Relaxed structures: Mg2Zn3S4Se

One point defect at a time was put into Mg2Zn3S4Se: Mg vacancy (next to 3 S and 1 Se); Zn vacancy (next to 3 S and 1 Se); Zn vacancy (next to 4 S). The perfect cell has 30 atoms. Its lattice was held, and the atoms relaxed.

Mg2Zn3S4Se (Cm), relaxed in r2SCAN:
{"group": "Cm", "cell": {"a": 20.435, "b": 3.924, "c": 5.547, "beta": 105.75}, "sites": [["Mg", "2a", 0.202, 0, 0.2099], ["Mg", "2a", 0.3025, 0.5, 0.8091], ["S", "2a", 0.1984, 0.5, 0.4629], ["S", "2a", 0.3054, 0, 0.0704], ["S", "2a", 0.4023, 0.5, 0.6428], ["S", "2a", 0.4978, 0, 0.2378], ["Se", "2a", 0.0961, 0, 0.8373], ["Zn", "2a", 0.0958, 0.5, 0.5758], ["Zn", "2a", 0.4042, 0, 0.407], ["Zn", "2a", 0.4957, 0.5, 0.9971]]}

A neutral Mg vacancy (next to 3 S and 1 Se) in Mg2Zn3S4Se (Cm), 30-atom cell, spin-polarized, relaxed in r2SCAN:
29
Lattice="1.5099 3.9241 -5.3378 1.5099 -7.8483 -5.3378 -10.2176 1.9621 -0.0073" pbc="T T T"
Zn -7.156 -1.971 -10.588
Mg -3.432 -1.992 -9.62
Zn 0.433 -1.992 -8.689
S -3.938 -3.92 -8.222
S -3.913 -0.023 -8.242
Zn -6.145 -3.925 -7.461
Zn -6.123 -0.001 -7.461
Se 0.083 -3.925 -7.217
Se 0.082 -0.017 -7.239
Mg -2.345 -3.974 -6.371
Mg -2.343 0.054 -6.37
S -6.462 -1.961 -6.176
S -6.449 1.969 -6.197
Zn -8.625 -1.971 -5.304
Zn -8.603 1.951 -5.321
S -2.595 2.066 -5.076
S -2.623 -5.945 -5.022
S -2.638 -1.959 -5.003
Mg -4.965 -1.927 -4.187
Mg -4.891 1.977 -4.25
S -9.039 -3.925 -4.022
S -9.037 0.006 -4.035
S -9.067 3.895 -4.022
Zn -1.125 1.991 -3.362
Zn -1.058 -1.979 -3.306
S -5.392 0.042 -2.878
Zn -7.567 0 -2.163
Se -1.44 -0.001 -1.885
S -8.039 1.949 -0.871

A neutral Mg vacancy (next to 3 S and 1 Se) in Mg2Zn3S4Se (Cm), 30-atom cell, spin-polarized, relaxed in PBEsol (doubtful):
29
Lattice="1.5031 3.9042 -5.3129 1.503 -7.8082 -5.3128 -10.1806 1.952 -0.0099" pbc="T T T"
Mg -3.41 -1.996 -9.606
Zn 0.455 -1.976 -8.665
S -3.924 -3.904 -8.184
S -3.898 -0.033 -8.213
Zn -6.129 -3.899 -7.45
Zn -6.1 -0.006 -7.445
Se 0.107 -3.905 -7.199
Se 0.101 0 -7.216
Mg -2.32 -3.962 -6.337
Mg -2.332 0.052 -6.335
S -6.446 -1.946 -6.164
S -6.422 1.953 -6.179
Zn -8.596 -1.94 -5.274
Zn -8.566 1.947 -5.293
S -2.576 -5.963 -5.021
S -2.612 -1.952 -4.959
S -2.555 2.062 -5.018
Mg -4.951 -1.902 -4.165
Mg -4.873 1.933 -4.214
S -8.994 -3.904 -4.031
S -9.008 0.023 -4.009
S -9.031 3.896 -4.033
Zn -1.085 1.902 -3.299
Zn -1.056 -1.892 -3.24
S -5.346 0.027 -2.784
Zn -7.542 0.005 -2.157
Se -1.656 0.01 -1.816
S -8.016 1.948 -0.89
Zn -0.01 0 -0.027

A neutral Zn vacancy (next to 3 S and 1 Se) in Mg2Zn3S4Se (Cm), 30-atom cell, spin-polarized, relaxed in r2SCAN:
29
Lattice="1.5099 3.9241 -5.3378 1.5099 -7.8483 -5.3378 -10.2176 1.9621 -0.0073" pbc="T T T"
Zn -7.124 -1.99 -10.663
Mg -3.485 -1.963 -9.592
Zn 0.543 -1.954 -8.609
S -3.941 -3.932 -8.238
S -3.85 -0.009 -8.168
Zn -6.196 -3.921 -7.525
Zn -6.124 0.002 -7.481
Se 0.086 -3.915 -7.224
Se 0.304 -0.003 -7.133
Mg -2.341 -3.937 -6.391
Mg -2.22 -0.007 -6.306
S -6.616 1.96 -6.307
S -6.451 -1.962 -6.197
Zn -8.616 -1.937 -5.293
S -2.722 1.963 -4.979
S -2.624 -5.871 -4.943
S -2.613 -1.993 -4.946
Mg -5.133 1.955 -4.309
Mg -4.972 -1.969 -4.229
S -8.991 -3.935 -4.071
S -9.026 0.006 -4.112
S 1.135 2.03 -4.038
Zn -0.938 -1.977 -3.291
Zn -1.041 1.969 -3.323
S -5.448 0.001 -2.88
Zn -7.715 -0.01 -2.212
Se -1.444 0 -1.91
Mg -3.852 0.005 -1.025
S -7.981 1.961 -0.888

A neutral Zn vacancy (next to 3 S and 1 Se) in Mg2Zn3S4Se (Cm), 30-atom cell, spin-polarized, relaxed in PBEsol:
29
Lattice="1.5031 3.9042 -5.3129 1.503 -7.8082 -5.3128 -10.1806 1.952 -0.0099" pbc="T T T"
Zn -7.106 -1.978 -10.612
Mg -3.484 -1.946 -9.558
Zn 0.537 -1.91 -8.547
S -3.945 -3.911 -8.202
S -3.845 -0.006 -8.12
Zn -6.188 -3.899 -7.506
Zn -6.105 0.019 -7.446
Se 0.097 -3.893 -7.199
Se 0.369 -0.007 -7.023
Mg -2.332 -3.918 -6.368
Mg -2.176 -0.012 -6.289
S -6.63 1.952 -6.288
S -6.442 -1.949 -6.188
Zn -8.588 -1.933 -5.269
S -2.706 1.949 -4.953
S -2.608 -5.836 -4.901
S -2.594 -1.986 -4.906
Mg -5.124 1.949 -4.317
Mg -4.961 -1.958 -4.219
S -8.964 -3.912 -4.053
S -9.009 0.006 -4.1
S 1.133 1.997 -4.047
Zn -0.944 -2.005 -3.252
Zn -1.029 1.961 -3.321
S -5.443 0.009 -2.87
Zn -7.69 -0.022 -2.203
Se -1.429 -0.001 -1.91
Mg -3.835 0.01 -1.023
S -7.967 1.952 -0.904

A neutral Zn vacancy (next to 4 S) in Mg2Zn3S4Se (Cm), 30-atom cell, spin-polarized, relaxed in r2SCAN:
29
Lattice="1.5099 3.9241 -5.3378 1.5099 -7.8483 -5.3378 -10.2176 1.9621 -0.0073" pbc="T T T"
Mg -3.479 -1.961 -9.623
Zn 0.489 -1.96 -8.631
S -3.906 -3.912 -8.24
S -3.909 -0.018 -8.217
Zn -6.13 -3.936 -7.494
Zn -6.133 0 -7.468
Se 0.089 -3.924 -7.226
Se 0.085 0.009 -7.227
Mg -2.343 -3.918 -6.378
Mg -2.341 0.004 -6.358
S -6.468 -1.976 -6.209
S -6.454 1.877 -6.183
Zn -8.586 -5.879 -5.344
Zn -8.611 -1.961 -5.297
Zn -8.566 1.96 -5.329
S -2.629 -5.879 -4.979
S -2.661 -1.963 -4.966
S -2.638 1.97 -4.967
Mg -5.02 -1.942 -4.206
Mg -5.003 1.928 -4.227
S -9.026 -3.925 -4.05
S 1.157 -1.959 -4.116
S -9.017 3.934 -4.074
Zn -1.007 -1.948 -3.311
Zn -1.007 1.949 -3.308
S -5.453 -0.005 -2.865
Se -1.439 0.002 -1.894
Mg -3.885 0.001 -1.049
S -7.98 2.039 -0.871

A neutral Zn vacancy (next to 4 S) in Mg2Zn3S4Se (Cm), 30-atom cell, spin-polarized, relaxed in PBEsol (doubtful):
29
Lattice="1.5031 3.9042 -5.3129 1.503 -7.8082 -5.3128 -10.1806 1.952 -0.0099" pbc="T T T"
Mg -3.495 -1.956 -9.606
Zn 0.493 -1.951 -8.592
S -3.917 -3.893 -8.199
S -3.914 -0.02 -8.182
Zn -6.129 -3.926 -7.442
Zn -6.124 0.012 -7.416
Se 0.105 -3.905 -7.191
Se 0.107 0.012 -7.19
Mg -2.334 -3.898 -6.355
Mg -2.329 0.004 -6.336
S -6.456 -1.96 -6.188
S -6.441 1.924 -6.206
Zn -8.543 -5.85 -5.318
Zn -8.579 -1.928 -5.255
Zn -8.521 1.915 -5.29
S -2.618 -5.854 -4.947
S -2.631 -1.953 -4.923
S -2.632 1.966 -4.937
Mg -5.004 -1.913 -4.182
Mg -5.015 1.905 -4.224
S -8.981 3.908 -4.062
S -8.987 -3.901 -4.037
S -8.968 0.002 -4.034
Zn -0.96 -1.939 -3.304
Zn -0.996 1.94 -3.3
S -5.51 -0.001 -2.838
Se -1.421 0.001 -1.888
Mg -3.887 0.002 -1.077
S -7.963 1.976 -0.92
